Relaxed structures: MgHg5SeTe5

One point defect at a time was put into MgHg5SeTe5: Hg vacancy (site 1 of 5); Hg vacancy (site 3 of 5). The perfect cell has 36 atoms. Its lattice was held, and the atoms relaxed.

MgHg5SeTe5 (P1), relaxed in r2SCAN:
36
Lattice="-2.1024 4.6038 8.9435 -7.8347 2.3019 -8.9319 -9.9371 -6.9057 0.0116" pbc="T T T"
Hg -11.416 0.001 -7.448
Te -6.825 2.302 -6.377
Hg -15.16 -2.302 -5.963
Te -10.465 0 -4.771
Hg -8.858 -2.301 -4.381
Hg -8.858 2.302 -4.381
Te -14.213 -2.302 -3.303
Te -4.276 0 -3.315
Hg -12.619 -4.604 -2.906
Hg -12.619 0 -2.906
Se -7.873 -2.301 -1.842
Se -17.81 0.001 -1.83
Se -7.873 2.302 -1.842
Hg -16.377 -2.301 -1.46
Hg -6.44 0.001 -1.471
Te -11.369 -4.605 -0.365
Te -11.369 -0.001 -0.365
Te -11.369 4.602 -0.365
Mg -9.801 -2.303 -0.124
Mg -19.738 -0.002 -0.112
Mg -9.801 2.3 -0.124
Te -15.147 -2.302 1.104
Te -5.209 0 1.092
Te -15.147 2.302 1.104
Hg -13.518 0.001 1.495
Hg -3.581 2.303 1.484
Te -8.927 -2.302 2.567
Te -8.927 2.302 2.567
Hg -7.325 0 2.969
Hg -7.325 4.604 2.969
Te -12.567 0 4.172
Te -2.63 2.302 4.161
Hg -10.96 -2.301 4.563
Te -6.379 0 5.629
Hg -4.784 2.302 6.025
Hg -8.543 0.001 7.472

MgHg5SeTe5 (P1), relaxed in PBEsol:
36
Lattice="-2.0906 4.5653 8.8739 -7.7568 2.2827 -8.8544 -9.8474 -6.848 0.0195" pbc="T T T"
Hg -11.322 0 -7.374
Te -6.761 2.283 -6.309
Hg -15.025 -2.283 -5.899
Te -10.368 0 -4.726
Hg -8.78 -2.282 -4.336
Hg -8.78 2.283 -4.336
Te -14.073 -2.283 -3.268
Te -4.226 0 -3.288
Hg -12.495 -4.565 -2.876
Hg -12.495 0 -2.876
Se -7.778 -2.282 -1.838
Se -17.625 0 -1.818
Se -7.778 2.283 -1.838
Hg -6.368 0.001 -1.46
Hg -16.215 -2.282 -1.44
Te -11.284 -4.567 -0.346
Te -11.284 -0.001 -0.346
Te -11.284 4.564 -0.346
Mg -9.705 -2.284 -0.121
Mg -19.553 -0.001 -0.101
Mg -9.705 2.281 -0.121
Te -15.019 -2.282 1.111
Te -5.172 0 1.092
Te -15.019 2.283 1.111
Hg -13.412 0 1.5
Hg -3.565 2.283 1.48
Te -8.852 -2.283 2.565
Te -8.852 2.283 2.565
Hg -7.268 0 2.955
Hg -7.268 4.565 2.955
Te -12.458 0 4.148
Te -2.611 2.283 4.129
Hg -10.87 -2.282 4.538
Te -6.316 0 5.586
Hg -4.738 2.283 5.979
Hg -8.459 0.001 7.414

MgHg5SeTe5 (P1), relaxed in r2SCAN+D3(BJ)-ATM:
36
Lattice="-2.0934 4.5832 8.9008 -7.7923 2.2916 -8.8871 -9.8857 -6.8747 0.0137" pbc="T T T"
Hg -11.35 0.001 -7.408
Te -6.788 2.291 -6.348
Hg -15.077 -2.292 -5.934
Te -10.411 0 -4.742
Hg -8.81 -2.291 -4.361
Hg -8.81 2.292 -4.361
Te -14.144 -2.292 -3.282
Te -4.259 0 -3.296
Hg -12.559 -4.583 -2.888
Hg -12.559 0 -2.888
Se -7.832 -2.291 -1.832
Se -17.718 0.001 -1.819
Se -7.832 2.292 -1.832
Hg -6.414 0.001 -1.46
Hg -16.3 -2.29 -1.446
Te -11.306 -4.585 -0.361
Te -11.306 -0.001 -0.361
Te -11.306 4.582 -0.361
Mg -9.75 -2.293 -0.122
Mg -19.635 -0.002 -0.108
Mg -9.75 2.29 -0.122
Te -15.063 -2.291 1.1
Te -5.178 0 1.086
Te -15.063 2.292 1.1
Hg -13.443 0.001 1.493
Hg -3.557 2.292 1.479
Te -8.881 -2.292 2.553
Te -8.881 2.291 2.553
Hg -7.285 0 2.953
Hg -7.285 4.583 2.953
Te -2.619 2.292 4.146
Te -12.504 0 4.159
Hg -10.903 -2.291 4.54
Te -6.352 0 5.605
Hg -4.767 2.292 5.999
Hg -8.507 0.001 7.441

A neutral Hg vacancy (site 1 of 5) in MgHg5SeTe5 (P1), 36-atom cell, relaxed in r2SCAN:
35
Lattice="-2.1024 4.6038 8.9435 -7.8347 2.3019 -8.9319 -9.9371 -6.9057 0.0116" pbc="T T T"
Te -13.314 -2.297 -7.598
Hg -11.526 -0.14 -7.476
Te -16.585 -4.362 -6.341
Te -10.458 0.027 -4.785
Hg -8.71 2.274 -4.489
Hg -8.913 -2.31 -4.299
Te -14.306 -2.302 -3.632
Te -4.269 0.015 -3.362
Hg -12.695 -4.476 -2.914
Hg -12.67 -0.153 -2.913
Se -7.853 2.321 -1.864
Se -7.851 -2.316 -1.801
Se -17.791 -0.006 -1.821
Hg -16.178 -2.28 -1.546
Hg -6.428 0.014 -1.481
Te -11.397 -4.592 -0.379
Te -11.42 -0.011 -0.353
Te -11.406 4.609 -0.332
Mg -9.802 2.297 -0.156
Mg -9.77 -2.298 -0.033
Mg -19.706 0.005 -0.049
Te -15.165 -2.285 1.111
Te -5.225 0 1.12
Hg -13.619 0.152 1.473
Hg -3.585 2.315 1.523
Te -8.754 -2.526 2.618
Te -8.96 2.29 2.588
Hg -7.476 4.684 2.908
Hg -7.44 -0.089 2.955
Te -12.566 -0.034 4.163
Te -2.584 2.306 4.178
Hg -10.81 -2.277 4.499
Te -6.351 -0.019 5.626
Hg -4.773 2.313 6.014
Hg -8.408 -0.056 7.592

A neutral Hg vacancy (site 1 of 5) in MgHg5SeTe5 (P1), 36-atom cell, relaxed in PBEsol:
35
Lattice="-2.0906 4.5653 8.8739 -7.7568 2.2827 -8.8544 -9.8474 -6.848 0.0195" pbc="T T T"
Te -13.233 -2.279 -7.489
Hg -11.443 -0.138 -7.384
Te -16.382 -4.272 -6.244
Te -10.354 0.034 -4.737
Hg -8.628 2.271 -4.453
Hg -8.819 -2.289 -4.276
Te -14.175 -2.284 -3.642
Te -4.22 0.014 -3.336
Hg -12.565 -4.443 -2.909
Hg -12.551 -0.146 -2.898
Se -7.761 2.303 -1.863
Se -7.769 -2.295 -1.795
Se -17.614 -0.006 -1.807
Hg -16.038 -2.26 -1.557
Hg -6.359 0.011 -1.468
Te -11.311 -4.552 -0.375
Te -11.347 -0.019 -0.339
Te -11.329 4.571 -0.301
Mg -9.716 2.271 -0.153
Mg -9.67 -2.279 0.004
Mg -19.516 0.005 -0.009
Te -15.04 -2.266 1.092
Te -5.193 -0.003 1.123
Hg -13.525 0.143 1.482
Hg -3.569 2.296 1.498
Te -8.624 -2.562 2.642
Te -8.868 2.271 2.583
Hg -7.397 4.657 2.888
Hg -7.372 -0.099 2.964
Te -12.447 -0.038 4.13
Te -2.571 2.287 4.135
Hg -10.718 -2.273 4.463
Te -6.302 -0.019 5.609
Hg -4.724 2.289 5.974
Hg -8.365 -0.037 7.553

A neutral Hg vacancy (site 1 of 5) in MgHg5SeTe5 (P1), 36-atom cell, relaxed in r2SCAN+D3(BJ)-ATM:
35
Lattice="-2.0934 4.5832 8.9008 -7.7923 2.2916 -8.8871 -9.8857 -6.8747 0.0137" pbc="T T T"
Te -13.265 -2.288 -7.536
Hg -11.471 -0.145 -7.431
Te -16.482 -4.321 -6.307
Te -10.401 0.032 -4.755
Hg -8.656 2.269 -4.468
Hg -8.868 -2.3 -4.276
Te -14.24 -2.291 -3.644
Te -4.251 0.017 -3.351
Hg -12.634 -4.452 -2.904
Hg -12.61 -0.157 -2.896
Se -7.81 2.314 -1.854
Se -7.809 -2.307 -1.789
Se -17.698 -0.007 -1.808
Hg -16.089 -2.268 -1.548
Hg -6.396 0.015 -1.472
Te -11.337 -4.572 -0.38
Te -11.362 -0.014 -0.347
Te -11.347 4.589 -0.317
Mg -9.753 2.285 -0.155
Mg -9.718 -2.29 -0.024
Mg -19.602 0.006 -0.041
Te -15.082 -2.277 1.1
Te -5.198 -0.001 1.118
Hg -13.555 0.156 1.469
Hg -3.56 2.302 1.518
Te -8.69 -2.539 2.61
Te -8.917 2.278 2.575
Hg -7.405 -0.092 2.946
Hg -7.438 4.666 2.882
Te -12.5 -0.039 4.144
Te -2.571 2.296 4.163
Hg -10.745 -2.269 4.474
Te -6.322 -0.017 5.608
Hg -4.752 2.307 5.993
Hg -8.369 -0.052 7.567

A neutral Hg vacancy (site 3 of 5) in MgHg5SeTe5 (P1), 36-atom cell, relaxed in r2SCAN:
35
Lattice="-2.1024 4.6038 8.9435 -7.8347 2.3019 -8.9319 -9.9371 -6.9057 0.0116" pbc="T T T"
Hg -11.46 0.019 -7.434
Te -6.809 2.313 -6.376
Hg -15.131 -2.278 -5.777
Te -10.462 0.005 -4.755
Hg -8.807 2.312 -4.34
Te -4.093 0.254 -3.28
Te -14.024 -2.563 -3.237
Hg -12.694 -0.127 -2.913
Se -7.887 -2.306 -1.877
Se -17.82 -0.003 -1.859
Se -7.825 2.3 -1.83
Hg -16.263 -2.234 -1.578
Hg -6.32 -0.092 -1.619
Te -11.432 -4.599 -0.606
Te -11.409 4.611 -0.39
Te -11.403 -0.001 -0.331
Mg -9.803 2.313 -0.151
Mg -9.837 -2.354 -0.138
Te -15.182 -2.305 1.116
Te -5.22 0.042 1.066
Te -15.178 2.285 1.144
Hg -3.446 2.352 1.374
Hg -13.484 -0.036 1.638
Te -8.931 -2.315 2.591
Te -8.932 2.311 2.585
Hg -7.31 -0.003 2.976
Hg -7.3 4.587 3.12
Te -2.638 2.297 4.125
Te -12.804 -0.008 4.376
Hg -11.05 -2.192 4.508
Hg -11.058 2.169 4.486
Te -6.354 -0.012 5.644
Hg -4.875 2.412 5.961
Hg -8.559 0.001 7.487
Mg -11.953 -2.251 8.8

A neutral Hg vacancy (site 3 of 5) in MgHg5SeTe5 (P1), 36-atom cell, relaxed in PBEsol:
35
Lattice="-2.0906 4.5653 8.8739 -7.7568 2.2827 -8.8544 -9.8474 -6.848 0.0195" pbc="T T T"
Te -12.962 -2.296 -7.72
Hg -11.353 0.012 -7.363
Te -6.742 2.297 -6.318
Hg -14.994 -2.259 -5.708
Te -10.366 -0.002 -4.706
Hg -8.739 2.291 -4.316
Te -4.016 0.286 -3.258
Te -13.855 -2.574 -3.2
Hg -12.562 -0.131 -2.866
Se -7.778 -2.278 -1.858
Se -17.623 -0.012 -1.844
Se -7.736 2.282 -1.832
Hg -6.235 -0.056 -1.599
Hg -16.089 -2.242 -1.548
Te -11.392 -4.557 -0.684
Te -11.321 4.579 -0.381
Te -11.323 -0.007 -0.294
Mg -9.757 -2.357 -0.139
Mg -9.709 2.292 -0.137
Te -15.05 -2.289 1.127
Te -5.176 0.04 1.067
Hg -3.425 2.323 1.35
Hg -13.395 -0.025 1.659
Te -8.864 -2.299 2.59
Te -8.865 2.291 2.599
Hg -7.26 -0.005 2.958
Hg -7.244 4.549 3.102
Te -2.615 2.285 4.076
Te -12.731 -0.008 4.391
Hg -10.96 -2.167 4.504
Hg -10.969 2.145 4.503
Te -6.282 -0.014 5.597
Hg -4.822 2.396 5.903
Hg -8.468 -0.002 7.419
Mg -11.857 -2.206 8.72

A neutral Hg vacancy (site 3 of 5) in MgHg5SeTe5 (P1), 36-atom cell, relaxed in r2SCAN+D3(BJ)-ATM:
35
Lattice="-2.0934 4.5832 8.9008 -7.7923 2.2916 -8.8871 -9.8857 -6.8747 0.0137" pbc="T T T"
Te -13.007 -2.309 -7.756
Hg -11.393 0.015 -7.395
Te -6.774 2.303 -6.35
Hg -15.051 -2.269 -5.735
Te -10.409 0.006 -4.724
Hg -8.758 2.303 -4.319
Te -4.052 0.278 -3.257
Te -13.931 -2.572 -3.211
Hg -12.632 -0.128 -2.888
Se -7.843 -2.291 -1.867
Se -17.724 -0.005 -1.852
Se -7.78 2.291 -1.818
Hg -16.175 -2.223 -1.576
Hg -6.285 -0.086 -1.617
Te -11.377 -4.579 -0.634
Te -11.346 4.588 -0.389
Te -11.342 -0.002 -0.315
Mg -9.787 -2.349 -0.137
Mg -9.748 2.302 -0.144
Te -15.107 -2.299 1.113
Te -5.188 0.042 1.058
Hg -3.422 2.342 1.357
Hg -13.421 -0.04 1.641
Te -8.891 -2.308 2.58
Te -8.889 2.301 2.58
Hg -7.272 -0.007 2.958
Hg -7.261 4.567 3.117
Te -2.627 2.287 4.099
Te -12.769 -0.005 4.38
Hg -11.004 -2.173 4.485
Hg -11.009 2.153 4.468
Te -6.323 -0.012 5.62
Hg -4.855 2.406 5.928
Hg -8.52 0.002 7.454
Mg -11.893 -2.238 8.754
